Relaxed structures: CuAl4GaO8

In CuAl4GaO8, every Ga atom was replaced by Sc or In. Each began in the structure of CuAl4GaO8, and the atoms and the lattice relaxed within its symmetry.

CuAl4GaO8 (R3m), relaxed in HSE06 (our DFT code):
{"group": "R3m", "cell": {"a": 5.683, "c": 14.154}, "sites": [["Al", "3a", 0, 0, 0.2504], ["Al", "9b", 0.172, 0.3439, 0.4573], ["Cu", "3a", 0, 0, 0.9948], ["Ga", "3a", 0, 0, 0.6293], ["O", "3a", 0, 0, 0.383], ["O", "3a", 0, 0, 0.8583], ["O", "9b", 0.0353, 0.5176, 0.384], ["O", "9b", 0.1752, 0.3504, 0.2035]]}

CuAl4GaO8 (R3m), relaxed in AM05 (VASP):
{"group": "R3m", "cell": {"a": 5.694, "c": 14.194}, "sites": [["Al", "3a", 0, 0, 0.251], ["Al", "9b", 0.1714, 0.3427, 0.4575], ["Cu", "3a", 0, 0, 0.994], ["Ga", "3a", 0, 0, 0.6294], ["O", "3a", 0, 0, 0.3836], ["O", "3a", 0, 0, 0.8587], ["O", "9b", 0.0327, 0.5163, 0.3838], ["O", "9b", 0.1753, 0.3505, 0.2031]]}

CuAl4GaO8 (R3m), relaxed in r2SCAN+D3(BJ) (our DFT code):
{"group": "R3m", "cell": {"a": 5.662, "c": 14.128}, "sites": [["Al", "3a", 0, 0, 0.251], ["Al", "9b", 0.1714, 0.3429, 0.4574], ["Cu", "3a", 0, 0, 0.9937], ["Ga", "3a", 0, 0, 0.6292], ["O", "3a", 0, 0, 0.3834], ["O", "3a", 0, 0, 0.8583], ["O", "9b", 0.0335, 0.5167, 0.384], ["O", "9b", 0.1752, 0.3504, 0.2034]]}

CuAl4GaO8 (R3m), relaxed in TM (VASP):
{"group": "R3m", "cell": {"a": 5.684, "c": 14.257}, "sites": [["Al", "3a", 0, 0, 0.2513], ["Al", "9b", 0.171, 0.3421, 0.4575], ["Cu", "3a", 0, 0, 0.992], ["Ga", "3a", 0, 0, 0.6298], ["O", "3a", 0, 0, 0.3836], ["O", "3a", 0, 0, 0.8577], ["O", "9b", 0.0317, 0.5159, 0.3847], ["O", "9b", 0.175, 0.3499, 0.2029]]}

CuAl4GaO8 (R3m), relaxed in HSEsol (our DFT code):
{"group": "R3m", "cell": {"a": 5.645, "c": 14.051}, "sites": [["Al", "3a", 0, 0, 0.2505], ["Al", "9b", 0.1717, 0.3434, 0.4573], ["Cu", "3a", 0, 0, 0.9951], ["Ga", "3a", 0, 0, 0.6291], ["O", "3a", 0, 0, 0.3832], ["O", "3a", 0, 0, 0.8586], ["O", "9b", 0.0345, 0.5173, 0.3837], ["O", "9b", 0.1754, 0.3509, 0.2035]]}

CuAl4GaO8 (R3m), relaxed in LDA (CP2K):
{"group": "R3m", "cell": {"a": 5.631, "c": 14.088}, "sites": [["Al", "3a", 0, 0, 0.2513], ["Al", "9b", 0.1714, 0.3428, 0.4575], ["Cu", "3a", 0, 0, 0.9936], ["Ga", "3a", 0, 0, 0.6291], ["O", "3a", 0, 0, 0.3841], ["O", "3a", 0, 0, 0.8585], ["O", "9b", 0.0317, 0.5159, 0.3842], ["O", "9b", 0.1754, 0.3508, 0.2028]]}

CuScAl4O8 (R3m), relaxed in PBEsol (our DFT code):
{"group": "R3m", "cell": {"a": 5.686, "c": 14.627}, "sites": [["Al", "3a", 0, 0, 0.2478], ["Al", "9b", 0.1705, 0.341, 0.4581], ["Cu", "3a", 0, 0, 0.9899], ["O", "3a", 0, 0, 0.3825], ["O", "3a", 0, 0, 0.8587], ["O", "9b", 0.0258, 0.5129, 0.3886], ["O", "9b", 0.1723, 0.3446, 0.2], ["Sc", "3a", 0, 0, 0.6311]]}

CuScAl4O8 (R3m), relaxed in r2SCAN (our DFT code):
{"group": "R3m", "cell": {"a": 5.685, "c": 14.64}, "sites": [["Al", "3a", 0, 0, 0.2471], ["Al", "9b", 0.1708, 0.3416, 0.458], ["Cu", "3a", 0, 0, 0.9899], ["O", "3a", 0, 0, 0.3823], ["O", "3a", 0, 0, 0.8584], ["O", "9b", 0.027, 0.5135, 0.3892], ["O", "9b", 0.172, 0.344, 0.1999], ["Sc", "3a", 0, 0, 0.631]]}

CuScAl4O8 (R3m), relaxed in AM05 (VASP):
{"group": "R3m", "cell": {"a": 5.694, "c": 14.647}, "sites": [["Al", "3a", 0, 0, 0.2475], ["Al", "9b", 0.1705, 0.341, 0.4581], ["Cu", "3a", 0, 0, 0.9901], ["O", "3a", 0, 0, 0.3823], ["O", "3a", 0, 0, 0.8587], ["O", "9b", 0.0261, 0.513, 0.3888], ["O", "9b", 0.1722, 0.3444, 0.1998], ["Sc", "3a", 0, 0, 0.6312]]}

CuScAl4O8 (R3m), relaxed in r2SCAN+D3(BJ) (our DFT code):
{"group": "R3m", "cell": {"a": 5.665, "c": 14.602}, "sites": [["Al", "3a", 0, 0, 0.2475], ["Al", "9b", 0.1706, 0.3413, 0.458], ["Cu", "3a", 0, 0, 0.9897], ["O", "3a", 0, 0, 0.3822], ["O", "3a", 0, 0, 0.8584], ["O", "9b", 0.0263, 0.5132, 0.3892], ["O", "9b", 0.172, 0.344, 0.1999], ["Sc", "3a", 0, 0, 0.631]]}

CuScAl4O8 (R3m), relaxed in TM (VASP):
{"group": "R3m", "cell": {"a": 5.684, "c": 14.728}, "sites": [["Al", "3a", 0, 0, 0.2476], ["Al", "9b", 0.1703, 0.3407, 0.4581], ["Cu", "3a", 0, 0, 0.9889], ["O", "3a", 0, 0, 0.3825], ["O", "3a", 0, 0, 0.8579], ["O", "9b", 0.0249, 0.5125, 0.3897], ["O", "9b", 0.1719, 0.3438, 0.1995], ["Sc", "3a", 0, 0, 0.6312]]}

CuScAl4O8 (R3m), relaxed in HSEsol (our DFT code):
{"group": "R3m", "cell": {"a": 5.654, "c": 14.513}, "sites": [["Al", "3a", 0, 0, 0.2473], ["Al", "9b", 0.1711, 0.3422, 0.4579], ["Cu", "3a", 0, 0, 0.9911], ["O", "3a", 0, 0, 0.3819], ["O", "3a", 0, 0, 0.8587], ["O", "9b", 0.0281, 0.514, 0.3888], ["O", "9b", 0.1723, 0.3445, 0.2001], ["Sc", "3a", 0, 0, 0.6307]]}

CuScAl4O8 (R3m), relaxed in LDA (CP2K):
{"group": "R3m", "cell": {"a": 5.629, "c": 14.496}, "sites": [["Al", "3a", 0, 0, 0.2478], ["Al", "9b", 0.1705, 0.3411, 0.458], ["Cu", "3a", 0, 0, 0.9905], ["O", "3a", 0, 0, 0.3829], ["O", "3a", 0, 0, 0.8585], ["O", "9b", 0.0256, 0.5128, 0.3887], ["O", "9b", 0.1725, 0.3451, 0.1997], ["Sc", "3a", 0, 0, 0.6309]]}

CuAl4InO8 (R3m), relaxed in PBEsol (our DFT code):
{"group": "R3m", "cell": {"a": 5.711, "c": 14.848}, "sites": [["Al", "3a", 0, 0, 0.2485], ["Al", "9b", 0.1712, 0.3424, 0.4575], ["Cu", "3a", 0, 0, 0.9875], ["In", "3a", 0, 0, 0.6288], ["O", "3a", 0, 0, 0.3827], ["O", "3a", 0, 0, 0.8587], ["O", "9b", 0.0197, 0.5099, 0.3916], ["O", "9b", 0.1712, 0.3424, 0.1988]]}

CuAl4InO8 (R3m), relaxed in r2SCAN (our DFT code):
{"group": "R3m", "cell": {"a": 5.706, "c": 14.849}, "sites": [["Al", "3a", 0, 0, 0.2477], ["Al", "9b", 0.1715, 0.3429, 0.4574], ["Cu", "3a", 0, 0, 0.9876], ["In", "3a", 0, 0, 0.6288], ["O", "3a", 0, 0, 0.3825], ["O", "3a", 0, 0, 0.8584], ["O", "9b", 0.0216, 0.5108, 0.3919], ["O", "9b", 0.1712, 0.3424, 0.199]]}

CuAl4InO8 (R3m), relaxed in AM05 (VASP):
{"group": "R3m", "cell": {"a": 5.719, "c": 14.857}, "sites": [["Al", "3a", 0, 0, 0.2485], ["Al", "9b", 0.1713, 0.3426, 0.4575], ["Cu", "3a", 0, 0, 0.9877], ["In", "3a", 0, 0, 0.6288], ["O", "3a", 0, 0, 0.3825], ["O", "3a", 0, 0, 0.8587], ["O", "9b", 0.0201, 0.51, 0.3916], ["O", "9b", 0.1712, 0.3425, 0.1988]]}

CuAl4InO8 (R3m), relaxed in r2SCAN+D3(BJ) (our DFT code):
{"group": "R3m", "cell": {"a": 5.685, "c": 14.812}, "sites": [["Al", "3a", 0, 0, 0.248], ["Al", "9b", 0.1713, 0.3426, 0.4575], ["Cu", "3a", 0, 0, 0.9874], ["In", "3a", 0, 0, 0.6288], ["O", "3a", 0, 0, 0.3823], ["O", "3a", 0, 0, 0.8584], ["O", "9b", 0.0209, 0.5105, 0.3919], ["O", "9b", 0.1712, 0.3423, 0.199]]}

CuAl4InO8 (R3m), relaxed in HSEsol (our DFT code):
{"group": "R3m", "cell": {"a": 5.674, "c": 14.702}, "sites": [["Al", "3a", 0, 0, 0.2476], ["Al", "9b", 0.1718, 0.3435, 0.4574], ["Cu", "3a", 0, 0, 0.9894], ["In", "3a", 0, 0, 0.6286], ["O", "3a", 0, 0, 0.3817], ["O", "3a", 0, 0, 0.8588], ["O", "9b", 0.0225, 0.5113, 0.3914], ["O", "9b", 0.1714, 0.3428, 0.1991]]}

CuAl4InO8 (R3m), relaxed in LDA (CP2K):
{"group": "R3m", "cell": {"a": 5.654, "c": 14.758}, "sites": [["Al", "3a", 0, 0, 0.2485], ["Al", "9b", 0.1713, 0.3425, 0.4575], ["Cu", "3a", 0, 0, 0.9881], ["In", "3a", 0, 0, 0.6287], ["O", "3a", 0, 0, 0.3832], ["O", "3a", 0, 0, 0.8586], ["O", "9b", 0.0193, 0.5096, 0.3919], ["O", "9b", 0.1713, 0.3427, 0.1982]]}

CuAl4InO8 (R3m), held on the lattice of CuAl4GaO8, relaxed in HSE06 (our DFT code):
{"group": "R3m", "cell": {"a": 5.683, "c": 14.152}, "sites": [["Al", "3a", 0, 0, 0.2472], ["Al", "9b", 0.1719, 0.3438, 0.4578], ["Cu", "3a", 0, 0, 0.993], ["In", "3a", 0, 0, 0.6276], ["O", "3a", 0, 0, 0.3804], ["O", "3a", 0, 0, 0.8597], ["O", "9b", 0.0223, 0.5112, 0.3912], ["O", "9b", 0.1705, 0.341, 0.1983]]}

CuAl4InO8 (R3m), held on the lattice of CuAl4GaO8, relaxed in PBEsol (our DFT code):
{"group": "R3m", "cell": {"a": 5.687, "c": 14.181}, "sites": [["Al", "3a", 0, 0, 0.2484], ["Al", "9b", 0.1712, 0.3423, 0.4579], ["Cu", "3a", 0, 0, 0.9912], ["In", "3a", 0, 0, 0.6279], ["O", "3a", 0, 0, 0.3814], ["O", "3a", 0, 0, 0.8596], ["O", "9b", 0.0184, 0.5092, 0.3911], ["O", "9b", 0.1704, 0.3408, 0.1981]]}

CuAl4InO8 (R3m), held on the lattice of CuAl4GaO8, relaxed in r2SCAN (our DFT code):
{"group": "R3m", "cell": {"a": 5.68, "c": 14.166}, "sites": [["Al", "3a", 0, 0, 0.2477], ["Al", "9b", 0.1714, 0.3428, 0.4579], ["Cu", "3a", 0, 0, 0.9915], ["In", "3a", 0, 0, 0.6278], ["O", "3a", 0, 0, 0.3809], ["O", "3a", 0, 0, 0.8595], ["O", "9b", 0.0204, 0.5102, 0.3914], ["O", "9b", 0.1704, 0.3408, 0.1982]]}

CuAl4InO8 (R3m), held on the lattice of CuAl4GaO8, relaxed in AM05 (VASP):
{"group": "R3m", "cell": {"a": 5.694, "c": 14.194}, "sites": [["Al", "3a", 0, 0, 0.2482], ["Al", "9b", 0.1712, 0.3424, 0.4579], ["Cu", "3a", 0, 0, 0.9913], ["In", "3a", 0, 0, 0.628], ["O", "3a", 0, 0, 0.3813], ["O", "3a", 0, 0, 0.8596], ["O", "9b", 0.0186, 0.5093, 0.3912], ["O", "9b", 0.1704, 0.3409, 0.1981]]}

CuAl4InO8 (R3m), held on the lattice of CuAl4GaO8, relaxed in r2SCAN+D3(BJ) (our DFT code):
{"group": "R3m", "cell": {"a": 5.662, "c": 14.128}, "sites": [["Al", "3a", 0, 0, 0.2479], ["Al", "9b", 0.1712, 0.3425, 0.4579], ["Cu", "3a", 0, 0, 0.9913], ["In", "3a", 0, 0, 0.6278], ["O", "3a", 0, 0, 0.381], ["O", "3a", 0, 0, 0.8594], ["O", "9b", 0.0197, 0.5099, 0.3914], ["O", "9b", 0.1703, 0.3407, 0.1982]]}

CuAl4InO8 (R3m), held on the lattice of CuAl4GaO8, relaxed in TM (VASP):
{"group": "R3m", "cell": {"a": 5.683, "c": 14.26}, "sites": [["Al", "3a", 0, 0, 0.2485], ["Al", "9b", 0.1709, 0.3417, 0.4579], ["Cu", "3a", 0, 0, 0.9897], ["In", "3a", 0, 0, 0.6283], ["O", "3a", 0, 0, 0.3814], ["O", "3a", 0, 0, 0.8586], ["O", "9b", 0.0176, 0.5088, 0.392], ["O", "9b", 0.1702, 0.3404, 0.1979]]}

CuAl4InO8 (R3m), held on the lattice of CuAl4GaO8, relaxed in HSEsol (our DFT code):
{"group": "R3m", "cell": {"a": 5.646, "c": 14.049}, "sites": [["Al", "3a", 0, 0, 0.2474], ["Al", "9b", 0.1716, 0.3431, 0.4579], ["Cu", "3a", 0, 0, 0.9931], ["In", "3a", 0, 0, 0.6276], ["O", "3a", 0, 0, 0.3806], ["O", "3a", 0, 0, 0.8599], ["O", "9b", 0.0212, 0.5106, 0.391], ["O", "9b", 0.1706, 0.3411, 0.1983]]}

CuAl4InO8 (R3m), held on the lattice of CuAl4GaO8, relaxed in LDA (CP2K):
{"group": "R3m", "cell": {"a": 5.631, "c": 14.087}, "sites": [["Al", "3a", 0, 0, 0.2484], ["Al", "9b", 0.1713, 0.3425, 0.4579], ["Cu", "3a", 0, 0, 0.9917], ["In", "3a", 0, 0, 0.6278], ["O", "3a", 0, 0, 0.3817], ["O", "3a", 0, 0, 0.8596], ["O", "9b", 0.018, 0.509, 0.3916], ["O", "9b", 0.1704, 0.3408, 0.1975]]}
